Crystal record: Ga2Al3As2Sb3 (Cm)

The starting structure is that of AlSb (F-43m), with 2/5 of the Sb replaced by As and 2/5 of the Al replaced by Ga in one ordered arrangement.

We optimised the atoms and lattice with plane-wave PBE in VASP, keeping the symmetry. We then ran the hybrid HSE06@PBE (GPAW) on the result. For comparison we relaxed it with the machine-learned potential PET-OMAD-S.

Computing times, on virtual CPUs of a shared server
Method | k-points | One run
PBE (VASP) | 6×4×6 | not given
HSE06@PBE (GPAW) | 3×3×3 | 3.7 min on 4 CPUs
PET-OMAD-S | n/a | under 1 s on 1 CPU
One run is the wall time to compute the 10-atom cell from scratch, at fixed geometry with those k-points, plus any analysis of its bands, orbitals and charges, which differs between methods.

Band gap (eV): PBE gives 0.34, HSE06@PBE gives 0.99
Formation energy (eV/atom): PBE gives −0.241, PET-OMAD-S gives −0.198
Volume per atom (Å³): PBE gives 27.44, PET-OMAD-S gives 26.34
Bulk modulus (GPa): PBE gives 53, PET-OMAD-S gives 54
Harmonic-mean electron mass (m_e): PBE gives 0.043
Harmonic-mean hole mass (m_e): PBE gives 0.28
Shear modulus (GPa): PBE gives 32, PET-OMAD-S gives 30
Highest TO phonon at Γ (cm⁻¹): PBE gives 330, PET-OMAD-S gives 334

In PBE the gap is nearly direct; the valence edge is mainly Sb p; the conduction edge is mainly Ga s, As s and Sb s.

At 0 K, PBE finds no imaginary vibration at the zone centre.

The crystal is monoclinic (Cm). Its primitive cell in extended XYZ format, in Å:
10
Lattice="0 4.2729 0 -1.6357 0 5.7793 11.1061 -2.1365 0.0184" pbc="T T T"
Al 8.403 0 2.249
Al 4.097 0 1.239
Al 1.066 2.136 3.515
Ga 9.366 2.136 5.655
Ga 5.473 2.136 4.749
As 8.708 2.136 0.901
As 9.808 0 4.317
Sb 5.891 0 3.224
Sb 2.892 2.136 5.499
Sb 1.526 0 1.992